Relaxed structures: Mn2Ru3

Films of Mn2Ru3 with (001) faces were cut to different thicknesses. Each has the bulk's composition, and bare surfaces. Indices refer to the conventional cell of the ordered crystal (Immm). On the cubic axes of the simpler crystal in which Mn and Ru aren't told apart, (001) is of the type {110}. The in-plane lattice was held at the bulk's, and all atoms relaxed.

Mn2Ru3 (Immm), spin-polarized, not the ground state, relaxed in PBE:
{"group": "Immm", "cell": {"a": 2.658, "b": 3.694, "c": 13.256}, "sites": [["Mn", "4i", 0, 0, 0.0981], ["Ru", "2c", 0, 0, 0.5], ["Ru", "4i", 0, 0, 0.2991]]}

The (001) surface of Mn2Ru3 (Immm), 6.6 Å film, spin-polarized, not the ground state, relaxed in PBE:
5
Lattice="3.6941 0 0 0 2.6573 0 0 0 18.3281" pbc="T T F"
Ru 0 0 6.622
Mn 1.847 1.329 7.751
Ru 0 0 9.164
Mn 1.847 1.329 10.577
Ru 0 0 11.706

The (001) surface of Mn2Ru3 (Immm), 13.3 Å film, spin-polarized, not the ground state, relaxed in PBE:
10
Lattice="3.6941 0 0 0 2.6573 0 0 0 24.9561" pbc="T T F"
Ru 0 0 6.632
Mn 1.847 1.329 7.75
Ru 0 0 9.158
Mn 1.847 1.329 10.478
Ru 0 0 11.825
Ru 1.847 1.329 13.131
Mn 0 0 14.478
Ru 1.847 1.329 15.798
Mn 0 0 17.206
Ru 1.847 1.329 18.324

The (001) surface of Mn2Ru3 (Immm), 19.9 Å film, spin-polarized, not the ground state, relaxed in PBE:
15
Lattice="3.6941 0 0 0 2.6573 0 0 0 31.5842" pbc="T T F"
Ru 0 0 6.633
Mn 1.847 1.329 7.744
Ru 0 0 9.161
Mn 1.847 1.329 10.476
Ru 0 0 11.83
Ru 1.847 1.329 13.136
Mn 0 0 14.495
Ru 1.847 1.329 15.792
Mn 0 0 17.089
Ru 1.847 1.329 18.448
Ru 0 0 19.754
Mn 1.847 1.329 21.108
Ru 0 0 22.423
Mn 1.847 1.329 23.84
Ru 0 0 24.952
